Magnetic moments of BaMn3Ni4O12 (Im-3)

The starting structure is that of SrFe4Cu3O12 (R-3), with Fe replaced by Ni, Sr replaced by Ba, and Cu replaced by Mn.

Method
VASP relaxed the atoms and the lattice in PBE+U, with PBE PAW potentials (O, Mn_pv, Ni_pv, Ba_sv_GW), a 520 eV cutoff, Gaussian smearing of 0.05 eV, U = 3.9 eV on Mn d, U = 6.2 eV on Ni d and 4×4×4 k-points along the computed cell's own vectors. r2SCAN was run once at that geometry, with no U, from the same starting spins. The spins are collinear and spin–orbit coupling is left out, so no moment has an orbital part. An atom's moment is the part within a sphere round it, so the atoms' moments needn't add up to the cell's. In a test, such moments on V to Ni lay typically 0.2 to 0.4 μB from measured ordered moments. In a test, a search of spin orders like the one below ended with antiparallel spins for three in four known antiferromagnets, and with parallel ones for seven in eight ferromagnets.

Computing times, on virtual CPUs of a shared server
Method | k-points | Work | Runs | Total CPU time
PBE+U (VASP) | 4×4×4 | 1 cell of 20 atoms, relaxed | 10 | 5 h
r2SCAN (VASP) | 4×4×4 | 1 cell of 20 atoms, fixed geometry | 1 | 24 min
A total includes any relaxation, mostly from another method's geometry, and further runs for band edges, spin states, other properties or references, whose cells and meshes can differ.

In a metal, r2SCAN tends to overstate moments. The PBE+U formation energy is against the pure elements, each relaxed by the same method but with no U on Mn or Ni. It includes the fitted corrections of Wang et al. (2021) that the Materials Project uses: −0.687 eV for each O, −1.668 eV for each Mn and −2.541 eV for each Ni. In a test on known compounds, such values lay typically 0.05 eV per atom from measured enthalpies, and over 0.18 in one case of ten. It doesn't show whether the crystal is stable against other compounds.

Structure
The crystal is cubic, Im-3 (No. 204), with a = 7.480 Å. These and the sites are of the conventional cell, and the computed one has 20 atoms.

Element | Site | Position | Spin moment in PBE+U (μB) | Spin moment in r2SCAN (μB)
O | 24g | 0, 0.1843, 0.3175 | −0.21 | −0.06
Mn | 6b | 0, 0, 1/2 | 3.90 | 3.73
Ni | 8c | 1/4, 1/4, 1/4 | 1.45 | 1.03
Ba | 2a | 0, 0, 0 | 0.00 | 0.00

Results
Net spin moment of the 20-atom cell: PBE+U gives 15.00 μB, r2SCAN gives 15.00 μB
Formation energy: PBE+U gives −1.536 eV/atom
Volume: PBE+U gives 10.46 Å³ per atom

In PBE+U the state given has parallel spins, and no gap or one of under 0.1 eV. Its spins started with sizes of 5 μB on Mn and 3 μB on Ni. The crystal was first relaxed from a start with parallel spins, and two other patterns of signs were then tried at that geometry. The first state is the one given. The nearest other had antiparallel spins that don't cancel, with a net moment of 9.00 μB for this cell, and lay 102 meV per atom of Mn or Ni above it. An order that wasn't tried may lie lower. The relaxation kept the symmetry of the atoms and their starting spins. Any distortions of under 0.02 Å were then averaged out. The crystal started in the space group R-3 and ended in Im-3.